Monoclinic AlGaCO from first principles

This crystal was modelled from Ga2CS (R3m; itself made from GaP by substitution) by replacing S by O, then replacing 50% of the Ga by Al in an ordered pattern.

How was it computed?
We optimised the atoms and lattice with plane-wave PBE+D3(BJ) in VASP, keeping the symmetry.

Computing times, on virtual CPUs of a shared server
Method | k-points | One run
PBE+D3(BJ) (VASP) | 11×7×7 | 4.7 min on 1 CPU
r2SCAN+D3(BJ) (VASP) | 11×7×7 | 4.9 min on 6 CPUs
One run is the wall time to compute the 8-atom cell from scratch, at fixed geometry with those k-points, plus any analysis of its bands, orbitals and charges, which differs between methods.

The density of states is a broadened average over interpolated bands, and can be 20% or more from the value at the Fermi level itself. The formation energy's elemental references include diamond-cubic C.

What does the calculation predict?
Property | PBE+D3(BJ)
Formation energy (eV/atom) | −0.812
Volume per atom (Å³) | 12.01
Density of states within 0.4 eV of E_F (states/eV per atom) | 0.11

It has no band gap in PBE+D3(BJ).

What is known of its stability?
Its PBE+D3(BJ) energy of mixing from Ga2CO and Al2CO in the R3m structure is −11 meV/atom.

Where are the atoms?
data_AlGaCO
_symmetry_space_group_name_H-M 'Pm'
_symmetry_Int_Tables_number 6
_cell_length_a 5.526
_cell_length_b 3.26
_cell_length_c 5.689
_cell_angle_alpha 90
_cell_angle_beta 110.42
_cell_angle_gamma 90
loop_
_atom_site_label
_atom_site_fract_x
_atom_site_fract_y
_atom_site_fract_z
C1 0.6225 0.5 0.3677
C2 0.607 0 0.8716
O1 0.114 0 0.3935
O2 0.1357 0.5 0.8596
Al1 0.993 0.5 0.4966
Ga1 0.9739 0 0.9946
Al2 0.5142 0.5 0.0066
Ga2 0.5395 0 0.5098